PrCr2Al9 (P6/mmm)

The starting structure is that of BaFe2Al9 (P6/mmm), with Ba replaced by Pr, and Fe replaced by Cr.

VASP relaxed the atoms and the lattice in PBE, with PBE PAW potentials (Al, Cr_pv, Pr_3), a 520 eV cutoff, Gaussian smearing of 0.1 eV and 4×4×8 k-points along the computed cell's own vectors. The spins are collinear and spin–orbit coupling is left out, so no moment has an orbital part. An atom's moment is the part within a sphere round it, so the atoms' moments needn't add up to the cell's.

Computing times, on virtual CPUs of a shared Intel Xeon server
Method | k-points | Work | Runs | Total CPU time
PBE (VASP) | 4×4×8 | 1 cell of 12 atoms, relaxed | 6 | 2.1 h
A total includes any relaxation, mostly from another method's geometry, and further runs for band edges, spin states, other properties or references, whose cells and meshes can differ.

The 4f electrons of Pr are frozen in the core, as in Pr³⁺, so no computed moment includes theirs. By Hund's rules the free ion has 3.2 μB, from spin and orbit together, and a crystal's field can lower that. The PBE formation energy is against the pure elements, each relaxed by the same method, and has no fitted corrections. In a test on known compounds, such values lay typically 0.05 eV per atom from measured enthalpies, and over 0.18 in one case of ten. It doesn't show whether the crystal is stable against other compounds.

The crystal is hexagonal (P6/mmm). Its 12-atom cell in extended XYZ format, in Å:
12
Lattice="8.368 0 0 -4.184 7.2469 0 0 0 3.5344" pbc="T T T"
Al 4.184 0 0
Al 2.092 3.623 0
Al -2.092 3.623 0
Al 0 2.931 1.767
Al 5.829 1.466 1.767
Al 2.539 1.466 1.767
Al 1.645 5.781 1.767
Al -1.645 5.781 1.767
Al 4.184 4.316 1.767
Cr 4.184 2.416 0
Cr 0 4.831 0
Pr 0 0 0

Spin moments in μB, without the 4f electrons of Pr, in the same order of atoms:
PBE: 0.00 0.00 0.00 0.00 0.00 0.00 0.00 0.00 0.00 0.00 0.00 0.00

Net spin moment of the 12-atom cell, without the 4f electrons of Pr: PBE gives 0.00 μB
Formation energy: PBE gives −0.104 eV/atom
Volume: PBE gives 17.86 Å³ per atom

In PBE the state given has no atom with a moment of 0.1 μB or more, and no gap or one of under 0.1 eV. Its spins started with sizes of 3 μB on Cr. The crystal was first relaxed from a start with parallel spins, and two other patterns of signs were then tried at that geometry. Both ended with much the same moments as the first. An order that wasn't tried may lie lower. The relaxation kept the symmetry of the atoms and their starting spins. Any distortions of under 0.02 Å were then averaged out.